Relaxed structures: PtNiGa2

Films of PtNiGa2 with (110) faces were cut to different thicknesses. Each has the bulk's composition, and bare surfaces. The in-plane lattice was held at the bulk's, and all atoms relaxed.

PtNiGa2 (P4/mmm), relaxed in PBEsol (VASP):
{"group": "P4/mmm", "cell": {"a": 3.016, "c": 5.851}, "sites": [["Ga", "2h", 0.5, 0.5, 0.2712], ["Ni", "1b", 0, 0, 0.5], ["Pt", "1a", 0, 0, 0]]}

The (110) surface of PtNiGa2 (P4/mmm), 4.2 Å film, relaxed in PBEsol (VASP):
8
Lattice="5.851 0 0 0 4.2651 0 0 0 15.1217" pbc="T T F"
Ga 1.501 0 6.401
Ga 4.35 0 6.401
Pt 0 2.133 6.489
Ni 2.926 2.133 6.67
Ni 2.926 0 8.451
Pt 0 0 8.633
Ga 1.501 2.133 8.72
Ga 4.35 2.133 8.72

The (110) surface of PtNiGa2 (P4/mmm), 6.4 Å film, relaxed in PBEsol (VASP):
12
Lattice="5.851 0 0 0 4.2651 0 0 0 17.2433" pbc="T T F"
Ga 1.546 0 6.345
Ga 4.305 0 6.345
Pt 0 2.133 6.598
Ni 2.926 2.133 6.623
Pt 0 0 8.622
Ni 2.926 0 8.622
Ga 1.567 2.133 8.622
Ga 4.284 2.133 8.622
Pt 0 2.133 10.645
Ni 2.926 2.133 10.62
Ga 1.546 0 10.898
Ga 4.305 0 10.898

The (110) surface of PtNiGa2 (P4/mmm), 8.5 Å film, relaxed in PBEsol (VASP):
16
Lattice="5.851 0 0 0 4.2651 0 0 0 19.365" pbc="T T F"
Ga 1.538 0 6.336
Ga 4.313 0 6.336
Pt 0 2.133 6.555
Ni 2.926 2.133 6.57
Ga 1.573 2.133 8.56
Ga 4.278 2.133 8.56
Pt 0 0 8.699
Ni 2.926 0 8.722
Ni 2.926 2.133 10.643
Pt 0 2.133 10.666
Ga 1.573 0 10.805
Ga 4.278 0 10.805
Pt 0 0 12.81
Ni 2.926 0 12.795
Ga 1.538 2.133 13.029
Ga 4.313 2.133 13.029
